Mn2STe (P21/m)

The starting structure is that of MnS (Fm-3m), with 1/2 of the S replaced by Te in one ordered arrangement.

Method
Structure relaxed by PBE in the program VASP. Relaxed separately: the machine-learned potential SevenNet-0.

Computing times, on virtual CPUs of a shared server
Method | k-points | One run
PBE (VASP) | 9×6×6 | 2.5 min on 8 CPUs
SevenNet-0 | n/a | under 1 s on 1 CPU
One run is the wall time to compute the 8-atom cell from scratch, at fixed geometry with those k-points, plus any analysis of its bands, orbitals and charges, which differs between methods.

To within 0.02 Å, the relaxed crystal has the higher symmetry C2/m. The relaxed crystal lies within 0.1 Å of the higher symmetry R-3m. In a test of crystals so near a higher symmetry, about one in twenty had stopped over 1 meV per atom short of its minimum. The density of states is a broadened average over interpolated bands, and can be 20% or more from the value at the Fermi level itself. The orbitals' densities at the program's own Fermi level add up to more than the PBE density of states. Two such values in three are over 10% too low, and some by half. The formation energy's elemental references include antiferromagnetic fcc Mn and the S8 molecule. Bulk Mn2STe was computed with one antiparallel order, which can lower its symmetry. At its relaxed geometry under PBE, the parallel order ends about 90 meV per magnetic atom higher, and no other order was tried.

Properties
Property | PBE | SevenNet-0
Formation energy (eV/atom) | −0.280 | −0.239
Volume per atom (Å³) | 20.12 | 20.52
Bulk modulus (GPa) | n/a | 46
Density of states at E_F (states/eV per atom) | 0.09 | n/a

It has no band gap in PBE, and the states at the Fermi level are mainly Mn d.

Stability
At 0 K, SevenNet-0 finds no imaginary vibration in a supercell of 64 atoms.

Structure
The crystal is monoclinic (P21/m). Its primitive cell in POSCAR format:
Mn2STe
1.0
0 3.8219 0
2.2863 0 6.2628
6.7241 0 -0.0001
S Mn Te
2 4 2
Direct
0 0.9999 0
0.5 0.5001 0
0 0.7291 0.7878
0 0.2714 0.2122
0.5 0.2286 0.7878
0.5 0.7709 0.2122
0.5 0.0001 0.4998
0 0.4999 0.5002